Relaxed structures: B6P2AsSb3

One point defect at a time was put into B6P2AsSb3: P-on-As antisite; Sb vacancy (site 2 of 3); Sb interstitial. The perfect cell has 48 atoms. Its lattice was held, and the atoms relaxed.

B6P2AsSb3 (P3m1), relaxed in r2SCAN+rVV10:
{"group": "P3m1", "cell": {"a": 3.494, "c": 17.138}, "sites": [["As", "1c", "2/3", "1/3", 0.7861], ["B", "1a", 0, 0, 0.3351], ["B", "1a", 0, 0, 0.8249], ["B", "1b", "1/3", "2/3", 0.0061], ["B", "1b", "1/3", "2/3", 0.4846], ["B", "1c", "2/3", "1/3", 0.1861], ["B", "1c", "2/3", "1/3", 0.6664], ["P", "1a", 0, 0, 0.4495], ["P", "1c", "2/3", "1/3", 0.2988], ["Sb", "1a", 0, 0, 0.9577], ["Sb", "1b", "1/3", "2/3", 0.1369], ["Sb", "1b", "1/3", "2/3", 0.6179]]}

A neutral P-on-As antisite in B6P2AsSb3 (P3m1), 48-atom cell, relaxed in r2SCAN:
{"group": "P3m1", "cell": {"a": 7.003, "c": 17.171}, "sites": [["As", "3d", 0.5006, 0.0012, 0.2143], ["B", "1a", 0, 0, 0.3286], ["B", "1a", 0, 0, 0.8139], ["B", "1b", "1/3", "2/3", 0.5152], ["B", "1b", "1/3", "2/3", 0.9961], ["B", "1c", "2/3", "1/3", 0.1755], ["B", "1c", "2/3", "1/3", 0.6644], ["B", "3d", 0.0003, 0.5002, 0.8141], ["B", "3d", 0.1613, 0.3225, 0.1765], ["B", "3d", 0.1667, 0.3333, 0.6647], ["B", "3d", 0.3319, 0.1659, 0.5148], ["B", "3d", 0.3333, 0.1667, 0.994], ["B", "3d", 0.5001, 0.0002, 0.3337], ["P", "1a", 0, 0, 0.2144], ["P", "1a", 0, 0, 0.7012], ["P", "1c", "2/3", "1/3", 0.5496], ["P", "3d", 0.0003, 0.5002, 0.7012], ["P", "3d", 0.1666, 0.3331, 0.5503], ["Sb", "1b", "1/3", "2/3", 0.3819], ["Sb", "1b", "1/3", "2/3", 0.8641], ["Sb", "1c", "2/3", "1/3", 0.0424], ["Sb", "3d", 0.1657, 0.3314, 0.0432], ["Sb", "3d", 0.3315, 0.1657, 0.381], ["Sb", "3d", 0.3333, 0.1667, 0.8631]]}

A neutral P-on-As antisite in B6P2AsSb3 (P3m1), 48-atom cell, relaxed in PBEsol:
{"group": "P3m1", "cell": {"a": 6.968, "c": 17.101}, "sites": [["As", "3d", 0.5005, 0.0011, 0.2142], ["B", "1a", 0, 0, 0.3284], ["B", "1a", 0, 0, 0.8135], ["B", "1b", "1/3", "2/3", 0.5156], ["B", "1b", "1/3", "2/3", 0.9959], ["B", "1c", "2/3", "1/3", 0.1755], ["B", "1c", "2/3", "1/3", 0.6645], ["B", "3d", 0.0004, 0.5002, 0.8137], ["B", "3d", 0.1612, 0.3223, 0.1767], ["B", "3d", 0.1666, 0.3333, 0.6648], ["B", "3d", 0.3319, 0.1659, 0.5151], ["B", "3d", 0.3333, 0.1667, 0.9938], ["B", "3d", 0.5001, 0.0002, 0.3337], ["P", "1a", 0, 0, 0.2143], ["P", "1a", 0, 0, 0.7007], ["P", "1c", "2/3", "1/3", 0.5495], ["P", "3d", 0.0003, 0.5002, 0.7007], ["P", "3d", 0.1666, 0.3332, 0.5502], ["Sb", "1b", "1/3", "2/3", 0.3824], ["Sb", "1b", "1/3", "2/3", 0.8641], ["Sb", "1c", "2/3", "1/3", 0.0427], ["Sb", "3d", 0.1657, 0.3313, 0.0435], ["Sb", "3d", 0.3313, 0.1657, 0.3814], ["Sb", "3d", 0.3333, 0.1667, 0.8631]]}

A neutral P-on-As antisite in B6P2AsSb3 (P3m1), 48-atom cell, relaxed in r2SCAN+rVV10:
{"group": "P3m1", "cell": {"a": 6.987, "c": 17.138}, "sites": [["As", "3d", 0.5006, 0.0012, 0.2142], ["B", "1a", 0, 0, 0.3285], ["B", "1a", 0, 0, 0.8139], ["B", "1b", "1/3", "2/3", 0.5152], ["B", "1b", "1/3", "2/3", 0.9961], ["B", "1c", "2/3", "1/3", 0.1754], ["B", "1c", "2/3", "1/3", 0.6645], ["B", "3d", 0.0003, 0.5002, 0.8141], ["B", "3d", 0.1613, 0.3225, 0.1766], ["B", "3d", 0.1667, 0.3333, 0.6647], ["B", "3d", 0.3319, 0.1659, 0.5148], ["B", "3d", 0.3333, 0.1667, 0.994], ["B", "3d", 0.5001, 0.0002, 0.3336], ["P", "1a", 0, 0, 0.2144], ["P", "1a", 0, 0, 0.7012], ["P", "1c", "2/3", "1/3", 0.5495], ["P", "3d", 0.0003, 0.5002, 0.7012], ["P", "3d", 0.1666, 0.3331, 0.5503], ["Sb", "1b", "1/3", "2/3", 0.3819], ["Sb", "1b", "1/3", "2/3", 0.8642], ["Sb", "1c", "2/3", "1/3", 0.0425], ["Sb", "3d", 0.1657, 0.3314, 0.0432], ["Sb", "3d", 0.3315, 0.1657, 0.381], ["Sb", "3d", 0.3333, 0.1667, 0.8632]]}

A neutral Sb vacancy (site 2 of 3) in B6P2AsSb3 (P3m1), 48-atom cell, spin-polarized, relaxed in r2SCAN:
{"group": "P3m1", "cell": {"a": 7.003, "c": 17.171}, "sites": [["As", "1c", "2/3", "1/3", 0.2141], ["As", "3d", 0.1685, 0.3369, 0.2123], ["B", "1a", 0, 0, 0.5267], ["B", "1a", 0, 0, 0.9942], ["B", "1b", "1/3", "2/3", 0.1687], ["B", "1b", "1/3", "2/3", 0.6658], ["B", "1c", "2/3", "1/3", 0.3332], ["B", "1c", "2/3", "1/3", 0.8134], ["B", "3d", 0.1666, 0.3332, 0.8142], ["B", "3d", 0.1897, 0.3795, 0.3285], ["B", "3d", 0.3338, 0.1669, 0.6656], ["B", "3d", 0.3342, 0.1671, 0.175], ["B", "3d", 0.5, 0, 0.5178], ["B", "3d", 0.501, 0.0019, 0.9927], ["P", "1b", "1/3", "2/3", 0.5516], ["P", "1c", "2/3", "1/3", 0.7015], ["P", "3d", 0.1665, 0.3329, 0.7017], ["P", "3d", 0.3294, 0.1647, 0.5514], ["Sb", "1a", 0, 0, 0.8632], ["Sb", "1b", "1/3", "2/3", 0.0377], ["Sb", "3d", 0.3338, 0.1669, 0.0419], ["Sb", "3d", 0.5006, 0.0012, 0.8624], ["Sb", "3d", 0.5034, 0.0069, 0.3857]]}

A neutral Sb vacancy (site 2 of 3) in B6P2AsSb3 (P3m1), 48-atom cell, spin-polarized, relaxed in PBEsol:
{"group": "P3m1", "cell": {"a": 6.968, "c": 17.101}, "sites": [["As", "1a", 0, 0, 0.2141], ["As", "3d", 0.0021, 0.501, 0.2148], ["B", "1a", 0, 0, 0.3334], ["B", "1a", 0, 0, 0.8126], ["B", "1b", "1/3", "2/3", 0.5274], ["B", "1b", "1/3", "2/3", 0.9936], ["B", "1c", "2/3", "1/3", 0.1749], ["B", "1c", "2/3", "1/3", 0.6647], ["B", "3d", 0.0001, 0.5, 0.8131], ["B", "3d", 0.1665, 0.3331, 0.1751], ["B", "3d", 0.1673, 0.3347, 0.6645], ["B", "3d", 0.3329, 0.1664, 0.9932], ["B", "3d", 0.3341, 0.167, 0.5159], ["B", "3d", 0.5024, 0.0048, 0.3331], ["P", "1a", 0, 0, 0.6999], ["P", "1c", "2/3", "1/3", 0.5502], ["P", "3d", 0.0004, 0.5002, 0.7003], ["P", "3d", 0.1678, 0.3356, 0.5492], ["Sb", "1b", "1/3", "2/3", 0.8628], ["Sb", "1c", "2/3", "1/3", 0.0415], ["Sb", "3d", 0.1666, 0.3332, 0.0423], ["Sb", "3d", 0.3301, 0.1651, 0.3835], ["Sb", "3d", 0.333, 0.1665, 0.8625]]}

A neutral Sb vacancy (site 2 of 3) in B6P2AsSb3 (P3m1), 48-atom cell, spin-polarized, relaxed in r2SCAN+rVV10:
{"group": "P3m1", "cell": {"a": 6.987, "c": 17.138}, "sites": [["As", "1c", "2/3", "1/3", 0.2141], ["As", "3d", 0.1666, 0.3333, 0.2139], ["B", "1a", 0, 0, 0.5256], ["B", "1a", 0, 0, 0.9939], ["B", "1b", "1/3", "2/3", 0.1724], ["B", "1b", "1/3", "2/3", 0.6651], ["B", "1c", "2/3", "1/3", 0.3333], ["B", "1c", "2/3", "1/3", 0.8133], ["B", "3d", 0.0003, 0.5002, 0.5165], ["B", "3d", 0.1666, 0.3333, 0.8137], ["B", "3d", 0.176, 0.352, 0.3313], ["B", "3d", 0.3335, 0.1667, 0.6648], ["B", "3d", 0.3339, 0.167, 0.175], ["B", "3d", 0.5005, 0.001, 0.9931], ["P", "1b", "1/3", "2/3", 0.5507], ["P", "1c", "2/3", "1/3", 0.7009], ["P", "3d", 0.1665, 0.333, 0.701], ["P", "3d", 0.3299, 0.1649, 0.5501], ["Sb", "1a", 0, 0, 0.863], ["Sb", "1b", "1/3", "2/3", 0.04], ["Sb", "3d", 0.3336, 0.1668, 0.0421], ["Sb", "3d", 0.5003, 0.0006, 0.8626], ["Sb", "3d", 0.5023, 0.0047, 0.3843]]}

A neutral Sb interstitial in B6P2AsSb3 (P3m1), 48-atom cell, relaxed in r2SCAN:
49
Lattice="3.5015 -6.0648 0 -7.003 0 0 0 0 -17.1707" pbc="T T T"
B -5.243 -3.033 -17.058
B -1.751 -3.029 -17.082
B -6.996 -0.003 -17.06
B -3.494 -0.003 -17.065
Sb -1.773 -2.942 -14.883
Sb -3.498 -6.005 -14.823
Sb -0.005 -6.001 -14.833
Sb -5.252 -2.971 -14.84
B -0.042 -3.949 -14.093
B -3.484 -3.964 -14.034
B -5.249 -0.951 -13.991
B -1.753 -0.939 -13.986
P -0.016 -3.937 -12.198
P -3.469 -3.942 -12.121
P -5.246 -0.928 -12.061
P -1.744 -0.902 -12.049
B 1.776 -4.87 -11.662
B -1.74 -4.976 -11.474
B 0.023 -1.937 -11.455
B -3.504 -1.933 -11.431
P 1.235 -4.481 -9.901
P -1.707 -4.941 -9.51
P 0.103 -2.083 -9.479
P -3.587 -2.041 -9.462
B -5.208 -3.007 -8.904
B -1.755 -3.03 -8.829
B -6.156 -0.35 -8.606
B -4.451 -0.384 -8.584
Sb -1.58 -0.22 -8.647
Sb 1.771 -3.163 -6.571
Sb -1.732 -3.091 -6.529
Sb -3.556 -0.114 -6.433
Sb -6.883 -0.12 -6.336
B -3.467 -4.114 -5.687
B 0.004 -4.124 -5.702
B -1.736 -1.094 -5.615
B -5.203 -1.209 -5.536
As -3.487 -4.104 -3.631
As 0.013 -4.108 -3.642
As -1.74 -1.092 -3.582
As -5.234 -1.117 -3.545
B -1.736 -5.12 -2.972
B 1.763 -5.114 -2.971
B -3.483 -2.097 -2.926
B 0.009 -2.099 -2.93
Sb -1.744 -5.059 -0.707
Sb 1.759 -5.057 -0.706
Sb -3.496 -2.031 -0.697
Sb 0.006 -2.035 -0.691

A neutral Sb interstitial in B6P2AsSb3 (P3m1), 48-atom cell, relaxed in PBEsol:
49
Lattice="3.4838 -6.0342 0 -6.9676 0 0 0 0 -17.1013" pbc="T T T"
B -5.215 -3.019 -16.985
B -1.743 -3.016 -17.011
B -6.96 -0.005 -16.985
B -3.474 -0.004 -16.992
Sb -3.481 -5.976 -14.758
Sb -0.006 -5.971 -14.77
Sb -5.227 -2.957 -14.777
Sb -1.772 -2.923 -14.823
B -3.469 -3.947 -13.964
B -0.049 -3.927 -14.035
B -5.223 -0.948 -13.923
B -1.746 -0.935 -13.916
P -3.452 -3.923 -12.056
P -0.025 -3.915 -12.146
P -5.219 -0.924 -11.998
P -1.736 -0.898 -11.984
B 1.764 -4.853 -11.617
B -1.732 -4.949 -11.429
B -3.484 -1.925 -11.383
B 0.023 -1.93 -11.405
P 1.148 -4.431 -9.881
P -1.681 -4.904 -9.47
P 0.104 -2.078 -9.437
P -3.562 -2.041 -9.425
B -5.178 -2.996 -8.862
B -1.737 -2.987 -8.802
B -4.416 -0.39 -8.554
B -6.133 -0.349 -8.571
Sb -1.583 -0.201 -8.628
Sb 1.769 -3.158 -6.556
Sb -1.718 -3.069 -6.517
Sb -3.539 -0.117 -6.409
Sb -6.834 -0.124 -6.318
B -3.44 -4.095 -5.666
B 0.006 -4.103 -5.681
B -1.72 -1.083 -5.602
B -5.171 -1.219 -5.51
As -3.464 -4.084 -3.618
As 0.015 -4.088 -3.629
As -1.727 -1.085 -3.571
As -5.205 -1.113 -3.526
B -1.724 -5.096 -2.964
B 1.757 -5.088 -2.964
B -3.46 -2.088 -2.919
B 0.01 -2.09 -2.921
Sb -1.734 -5.036 -0.708
Sb 1.752 -5.032 -0.708
Sb -3.478 -2.022 -0.7
Sb 0.005 -2.026 -0.69

A neutral Sb interstitial in B6P2AsSb3 (P3m1), 48-atom cell, relaxed in r2SCAN+rVV10:
49
Lattice="3.4936 -6.051 0 -6.9871 0 0 0 0 -17.1377" pbc="T T T"
B -5.231 -3.026 -17.025
B -1.747 -3.023 -17.05
B -6.98 -0.003 -17.027
B -3.486 -0.003 -17.032
Sb -1.77 -2.934 -14.857
Sb -3.489 -5.991 -14.796
Sb -0.005 -5.987 -14.806
Sb -5.24 -2.965 -14.812
B -0.043 -3.939 -14.067
B -3.476 -3.955 -14.007
B -5.237 -0.949 -13.963
B -1.749 -0.937 -13.958
P -0.017 -3.928 -12.175
P -3.46 -3.932 -12.096
P -5.234 -0.926 -12.036
P -1.74 -0.9 -12.024
B 1.773 -4.861 -11.642
B -1.737 -4.963 -11.453
B -3.495 -1.928 -11.409
B 0.023 -1.933 -11.432
P 1.222 -4.469 -9.885
P -1.705 -4.926 -9.491
P 0.102 -2.08 -9.459
P -3.577 -2.036 -9.443
B -5.194 -3.002 -8.885
B -1.752 -3.018 -8.813
B -4.441 -0.382 -8.568
B -6.147 -0.347 -8.588
Sb -1.577 -0.215 -8.629
Sb 1.768 -3.158 -6.561
Sb -1.728 -3.083 -6.519
Sb -3.548 -0.114 -6.421
Sb -6.865 -0.121 -6.322
B -3.458 -4.105 -5.675
B 0.005 -4.115 -5.691
B -1.732 -1.092 -5.603
B -5.19 -1.21 -5.524
As -3.478 -4.095 -3.624
As 0.013 -4.099 -3.636
As -1.735 -1.09 -3.575
As -5.222 -1.115 -3.537
B -1.732 -5.109 -2.968
B 1.759 -5.103 -2.967
B -3.475 -2.093 -2.921
B 0.009 -2.095 -2.925
Sb -1.739 -5.048 -0.707
Sb 1.755 -5.046 -0.706
Sb -3.488 -2.027 -0.697
Sb 0.006 -2.031 -0.691
